Relaxed structures: Sb4Se3Te3

One point defect at a time was put into Sb4Se3Te3: Se vacancy (site 5 of 6); Se-on-Sb antisite (next to 4 Se and 2 Te). The perfect cell has 40 atoms. Its lattice was held, and the atoms relaxed.

A neutral Se vacancy (site 5 of 6) in Sb4Se3Te3 (Pm), 40-atom cell, relaxed in PBE+D3(BJ) (VASP):
39
Lattice="0 -8.2086 0 11.6646 0 0.0163 0.0175 4.1043 12.2087" pbc="T T T"
Sb 3.542 -2.052 0.292
Sb 3.496 -6.156 0.39
Se 9.992 -6.156 0.623
Se 9.965 -2.052 0.645
Te 5.015 -4.092 1.747
Te 5.015 -0.013 1.747
Sb 0.197 -4.076 1.773
Sb 0.197 -0.028 1.773
Se 2.015 -2.052 2.501
Se 1.929 -6.156 2.637
Te 8.301 -4.154 3.236
Te 8.301 0.049 3.236
Sb 6.361 -6.156 4.325
Sb 6.502 -2.052 4.28
Se 11.211 -2.052 4.543
Se 4.524 -4.118 5.558
Se 4.524 0.013 5.558
Sb 9.983 -4.282 5.668
Sb 9.983 0.178 5.668
Sb 2.019 -2.052 6.176
Sb 2.439 2.052 6.258
Te 7.844 -2.052 6.786
Te 7.746 2.052 6.841
Te 0.716 -4.132 7.667
Te 0.716 0.028 7.667
Sb 5.6 -4.032 7.977
Sb 5.6 -0.073 7.977
Te 3.555 -2.052 8.77
Te 3.657 2.052 8.817
Te 9.233 -4.098 9.528
Te 9.233 -0.006 9.528
Sb 11.166 -2.052 10.443
Sb 11.131 2.052 10.484
Se 6.28 -2.052 10.817
Se 6.353 2.052 10.776
Se 1.394 -4.099 11.616
Se 1.394 -0.005 11.616
Sb 7.636 -4.092 12.02
Sb 7.636 -0.012 12.02

A neutral Se-on-Sb antisite (next to 4 Se and 2 Te) in Sb4Se3Te3 (Pm), 40-atom cell, spin-polarized, relaxed in PBE+D3(BJ) (VASP):
40
Lattice="0 -8.2086 0 11.6646 0 0.0163 0.0175 4.1043 12.2087" pbc="T T T"
Sb 3.417 -2.052 0.132
Se 9.996 -6.156 0.609
Se 10.059 -2.052 0.643
Se 3.8 -6.156 0.753
Sb 0.235 -4.087 1.695
Te 5.053 -3.876 1.739
Te 5.053 -0.228 1.739
Sb 0.235 -0.017 1.695
Se 2.026 -2.052 2.43
Se 2.081 -6.156 2.525
Te 8.257 -4.103 3.263
Te 8.257 -0.001 3.263
Sb 6.389 -6.156 4.275
Sb 6.383 -2.052 4.333
Se 11.29 -6.156 4.457
Se 11.252 -2.052 4.499
Se 4.482 -4.085 5.564
Se 4.482 -0.019 5.564
Sb 9.931 -4.089 5.729
Sb 9.931 -0.015 5.729
Sb 2.135 2.052 6.192
Sb 2.267 -2.052 6.286
Te 7.678 2.052 6.818
Te 7.777 -2.052 6.887
Te 0.707 -4.105 7.692
Te 0.707 0.001 7.692
Sb 5.538 -4.106 7.985
Sb 5.538 0.001 7.985
Te 3.558 2.052 8.78
Te 3.574 -2.052 8.876
Te 9.239 -4.131 9.52
Te 9.239 0.027 9.52
Sb 11.098 -2.052 10.415
Sb 11.267 2.052 10.477
Se 6.358 2.052 10.717
Se 6.237 -2.052 10.932
Se 1.42 -4.086 11.546
Se 1.42 -0.019 11.546
Sb 7.639 -4.122 11.998
Sb 7.639 0.018 11.998
